Relaxed structures: Al2AsSb

Biaxial strain was applied to Al2AsSb in the (001) plane. Positive strain is tensile. The atoms and the rest of the lattice relaxed, so that the only stress is the imposed one.

Al2AsSb (P-4m2), +3% biaxial strain in the (001) plane, relaxed in PBEsol (GPAW):
{"group": "P-4m2", "cell": {"a": 4.311, "c": 5.733}, "sites": [["Al", "2g", 0, 0.5, 0.7689], ["As", "1a", 0, 0, 0], ["Sb", "1c", 0.5, 0.5, 0.5]]}

Al2AsSb (P-4m2), +3% biaxial strain in the (001) plane, other dimensions held, relaxed in PBEsol (GPAW):
{"group": "P-4m2", "cell": {"a": 4.311, "c": 5.919}, "sites": [["Al", "2g", 0, 0.5, 0.7681], ["As", "1a", 0, 0, 0], ["Sb", "1c", 0.5, 0.5, 0.5]]}
